Relaxed structures: Ga2S2Se

Films of Ga2S2Se with (010) faces were cut to different thicknesses. Each has the bulk's composition, and bare surfaces. Indices refer to the conventional cell of the ordered crystal (Cc). The in-plane lattice was held at the bulk's, and all atoms relaxed.

Ga2S2Se (Cc), relaxed in PBEsol (GPAW):
{"group": "Cc", "cell": {"a": 11.302, "b": 6.557, "c": 7.046, "beta": 120.66}, "sites": [["Ga", "4a", 0.0447, 0.4097, 0.1337], ["Ga", "4a", 0.206, 0.0686, 0.6229], ["S", "4a", 0.1788, 0.4146, 0.5183], ["S", "4a", 0.3419, 0.0969, 0.0081], ["Se", "4a", 0.4897, 0.4118, 0.466]]}

The (010) surface of Ga2S2Se (Cc), 6.6 Å film, relaxed in PBEsol (GPAW):
20
Lattice="9.8064 0 0 -0.9222 6.9859 0 0 0 17.5496" pbc="T T F"
Se 3.677 0.635 6.009
S 8.102 2.33 6.417
S 1.205 4.24 6.409
Ga 2.522 2.368 7.2
Ga 9.319 0.852 7.499
Ga 2.668 5.739 7.467
Se 4.421 3.976 7.565
Ga 9.026 4.06 7.57
S 7.392 5.785 7.67
S 1.258 1.284 8.788
S 6.162 1.284 8.761
S 2.489 5.785 9.88
Se -0.482 3.976 9.984
Ga 4.123 4.06 9.979
Ga 4.416 0.852 10.051
Ga 7.572 5.739 10.083
Ga 7.426 2.368 10.35
S 3.198 2.33 11.133
S 6.109 4.24 11.14
Se 8.581 0.635 11.54

The (010) surface of Ga2S2Se (Cc), 9.8 Å film, relaxed in PBEsol (GPAW):
30
Lattice="9.8064 0 0 -0.9222 6.9859 0 0 0 20.8281" pbc="T T F"
Se 4.303 0.756 6.056
S 7.974 2.411 6.324
S 1.153 4.328 6.511
Ga 2.749 2.396 6.934
Ga 2.498 6.006 7.427
Ga 8.863 4.123 7.515
Se 4.4 4.11 7.556
Ga 9.175 1.174 7.736
S 7.354 5.95 7.765
S 1.569 0.807 8.067
S 6.218 1.006 9.68
Se 9.333 2.99 9.656
Ga 3.851 4.064 9.881
S 2.347 5.808 9.877
Ga 6.813 6.213 10.017
Ga 7.274 2.721 10.811
Ga 4.312 0.571 10.947
S 2.808 2.315 10.951
S 5.757 4.499 11.148
Se 8.872 6.483 11.172
S 1.107 4.3 12.761
S 7.815 2.457 13.063
Ga 8.713 4.667 13.092
Se 4.862 0.617 13.272
Ga 9.324 0.63 13.313
Ga 2.959 2.513 13.401
Ga 2.288 5.889 13.894
S 1.614 0.835 14.317
S 7.512 5.904 14.504
Se 3.841 4.249 14.773

The (010) surface of Ga2S2Se (Cc), 13.1 Å film, relaxed in PBEsol (GPAW):
40
Lattice="9.8064 0 0 -0.9222 6.9859 0 0 0 24.1067" pbc="T T F"
Se 4.357 0.756 6.076
S 7.938 2.498 6.36
S 1.16 4.323 6.478
Ga 2.759 2.383 6.915
Ga 2.551 5.956 7.372
Ga 8.859 4.214 7.519
Se 4.431 4.08 7.556
Ga 9.161 1.256 7.748
S 7.325 6.028 7.732
S 1.546 0.797 7.979
Se 9.369 3.084 9.654
S 6.231 1.078 9.798
S 2.345 5.795 9.799
Ga 3.908 4.101 9.891
Ga 6.863 6.285 9.996
S 2.835 2.301 10.948
Ga 7.353 2.81 10.879
Ga 4.31 0.491 10.99
Se -0.862 6.73 10.993
S 5.822 4.559 11.149
S 0.918 4.559 12.958
Ga 9.213 0.491 13.117
Se 4.041 6.73 13.114
S 7.738 2.301 13.158
Ga 2.45 2.81 13.228
Ga 1.96 6.285 14.11
Ga 8.811 4.101 14.216
S 1.328 1.078 14.309
S 7.248 5.795 14.307
Se 4.466 3.084 14.452
S 6.449 0.797 16.128
Ga 4.258 1.256 16.359
S 2.422 6.028 16.374
Se -0.473 4.08 16.55
Ga 3.956 4.214 16.587
Ga 7.454 5.956 16.735
Ga 7.662 2.383 17.191
S 6.063 4.323 17.629
S 3.035 2.498 17.747
Se 9.26 0.756 18.03
